Relaxed structures: Cs2TeI6

Films of Cs2TeI6 with (111) faces were cut to different thicknesses. Each has the bulk's composition, and bare surfaces. The in-plane lattice was held at the bulk's, and all atoms relaxed.

The (111) surface of Cs2TeI6 (Fm-3m), 6.7 Å film, relaxed in r2SCAN (VASP):
9
Lattice="8.4119 0 0 -4.206 7.2849 0 0 0 16.3868" pbc="T T F"
I -2.092 3.649 6.477
I 2.092 3.649 6.477
I 0 7.273 6.477
Cs 0 0 6.779
Te 0 4.857 8.193
Cs 4.206 2.428 9.607
I 0 2.44 9.909
I -2.092 6.065 9.909
I 2.092 6.065 9.909

The (111) surface of Cs2TeI6 (Fm-3m), 6.7 Å film, relaxed in LDA (CP2K):
9
Lattice="8.0858 0 0 -4.0429 7.0025 0 0 0 16.3868" pbc="T T F"
I 4.043 0.074 6.501
I 2.085 3.464 6.501
I 6 3.464 6.501
Cs 0 0 6.798
Te 0 4.668 8.193
Cs 4.043 2.334 9.589
I 0 2.26 9.885
I -2.085 5.872 9.885
I 2.085 5.872 9.885

The (111) surface of Cs2TeI6 (Fm-3m), 13.4 Å film, relaxed in r2SCAN (VASP):
18
Lattice="8.4119 0 0 -4.206 7.2849 0 0 0 23.0891" pbc="T T F"
I 4.206 0.011 6.402
I 2.112 3.637 6.402
I 6.3 3.637 6.402
Cs 0 0 6.711
Te 0 4.857 8.055
Cs 4.206 2.428 9.819
I 0 2.464 9.824
I -2.072 6.053 9.824
I 2.072 6.053 9.824
I 2.134 1.232 13.265
I 6.278 1.232 13.265
I 4.206 4.821 13.265
Cs 0 4.857 13.27
Te 4.206 2.428 15.034
Cs 0 0 16.378
I -2.094 3.648 16.687
I 2.094 3.648 16.687
I 0 7.274 16.687

The (111) surface of Cs2TeI6 (Fm-3m), 13.4 Å film, relaxed in LDA (CP2K):
18
Lattice="8.0858 0 0 -4.0429 7.0025 0 0 0 23.0891" pbc="T T F"
I 4.043 0.108 6.569
I 2.115 3.447 6.569
I 5.971 3.447 6.569
Cs 0 0 6.905
Te 0 4.668 8.183
Cs 4.043 2.334 9.909
I 0 2.304 9.956
I -2.047 5.85 9.956
I 2.047 5.85 9.956
I 1.996 1.152 13.133
I 6.09 1.152 13.133
I 4.043 4.698 13.133
Cs 0 4.668 13.18
Te 4.043 2.334 14.906
Cs 0 0 16.184
I -1.928 3.555 16.52
I 1.928 3.555 16.52
I 0 6.894 16.52

The (111) surface of Cs2TeI6 (Fm-3m), 20.1 Å film, relaxed in r2SCAN (VASP):
27
Lattice="8.4119 0 0 -4.206 7.2849 0 0 0 29.7914" pbc="T T F"
I 4.206 0.011 6.307
I 2.112 3.637 6.307
I 6.3 3.637 6.307
Cs 0 0 6.619
Te 0 4.857 7.961
Cs 4.206 2.428 9.735
I 0 2.464 9.73
I -2.072 6.053 9.73
I 2.072 6.053 9.73
I 2.116 1.222 13.186
I 6.296 1.222 13.186
I 4.206 4.842 13.186
Cs 0 4.857 13.18
Te 4.206 2.428 14.896
Cs 0 0 16.611
I 4.206 0.015 16.605
I 2.116 3.635 16.605
I 6.296 3.635 16.605
I 0 2.393 20.061
Cs 4.206 2.428 20.056
I -2.134 6.089 20.061
I 2.134 6.089 20.061
Te 0 0 21.831
Cs 0 4.857 23.172
I 2.112 1.22 23.484
I 6.3 1.22 23.484
I 4.206 4.846 23.484

The (111) surface of Cs2TeI6 (Fm-3m), 20.1 Å film, relaxed in LDA (CP2K):
27
Lattice="8.0858 0 0 -4.0429 7.0025 0 0 0 29.7914" pbc="T T F"
I 4.043 0.109 6.623
I 2.116 3.447 6.623
I 5.97 3.447 6.623
Cs 0 0 6.956
Te 0 4.668 8.236
I 0 2.306 10.01
Cs 4.043 2.334 9.968
I -2.046 5.849 10.01
I 2.046 5.849 10.01
I 1.967 1.136 13.2
I 6.118 1.136 13.2
I 4.043 4.731 13.2
Cs 0 4.668 13.251
Te 4.043 2.334 14.896
Cs 0 0 16.54
I -1.967 3.532 16.592
I 1.967 3.532 16.592
I 0 6.94 16.592
Cs 4.043 2.334 19.824
I 0 2.362 19.781
I -1.997 5.821 19.781
I 1.997 5.821 19.781
Te 0 0 21.556
Cs 0 4.668 22.835
I 2.116 1.222 23.168
I 5.97 1.222 23.168
I 4.043 4.559 23.168
